Relaxed structures: NiSi

Films of NiSi were cut with (001) or (110) faces. Each has the bulk's composition, and bare surfaces. The in-plane lattice was held at the bulk's, and all atoms relaxed.

The (110) surface of NiSi (P213), 9.5 Å film, relaxed in PBEsol (VASP):
24
Lattice="4.4691 0 0 0 6.3203 0 0 0 22.1201" pbc="T T F"
Si 2.838 5.056 6.554
Si 3.808 1.045 7.114
Ni 0.591 5.441 7.244
Ni 1.625 1.537 7.881
Ni 3.771 3.192 8.023
Si 1.53 3.755 8.466
Ni 2.904 5.665 8.862
Si 0.686 0.02 9.332
Si 2.973 1.605 9.68
Ni 0.708 2.254 10.246
Si 3.801 4.106 10.272
Ni 1.579 4.717 10.869
Ni 3.813 0.023 11.251
Si 1.566 0.634 11.848
Ni 2.943 2.486 11.874
Si 0.739 3.135 12.44
Si 2.92 4.721 12.788
Ni 0.67 5.395 13.259
Si 3.765 0.985 13.654
Ni 1.537 1.548 14.097
Ni 3.86 3.203 14.239
Ni 2.826 5.62 14.876
Si 1.573 3.695 15.006
Si 0.603 6.005 15.566
